Crystal record: Nb4BPTe2 (P-3m1)

This crystal was derived from Nb4BPS2 (P-3m1; itself made from Nb2SC by substitution) by replacing S by Te.

Method
Structure relaxed by PBE in the program VASP. Relaxed separately: the machine-learned potential SevenNet-l3i5.

Computing times, on virtual CPUs of a shared server
Method | k-points | One run
PBE (VASP) | 13×13×3 | not given
r2SCAN (GPAW) | 13×13×3 | 2.1 min on 8 CPUs
SevenNet-l3i5 | n/a | under 1 s on 1 CPU
One run is the wall time to compute the 8-atom cell from scratch, at fixed geometry with those k-points, plus any analysis of its bands, orbitals and charges, which differs between methods.

A machine-learned potential finds that this structure, once disturbed, distorts and gains at least 18 meV per atom. The density of states is a broadened average over interpolated bands, and can be 20% or more from the value at the Fermi level itself. The formation energy's elemental references include orthorhombic P.

Properties
Property | PBE | SevenNet-l3i5
Formation energy (eV/atom) | −0.476 | −0.554
Volume per atom (Å³) | 18.21 | 18.35
Bulk modulus (GPa) | n/a | 131
Density of states at E_F (states/eV per atom) | 0.58 | n/a

It has no band gap in PBE, and the states at the Fermi level are mainly Nb d.

Stability
At 0 K, SevenNet-l3i5 finds it unstable, with imaginary vibration in a supercell of 32 atoms (down to 71i cm⁻¹).

Structure
data_Nb4BPTe2
_symmetry_space_group_name_H-M 'P-3m1'
_symmetry_Int_Tables_number 164
_cell_length_a 3.616
_cell_length_b 3.616
_cell_length_c 12.864
_cell_angle_alpha 90
_cell_angle_beta 90
_cell_angle_gamma 120
loop_
_atom_site_label
_atom_site_fract_x
_atom_site_fract_y
_atom_site_fract_z
B1 0 0 0
P1 0 0 0.5
Te1 0.6667 0.3333 0.2413
Nb1 0.3333 0.6667 0.0821
Nb2 0.3333 0.6667 0.4039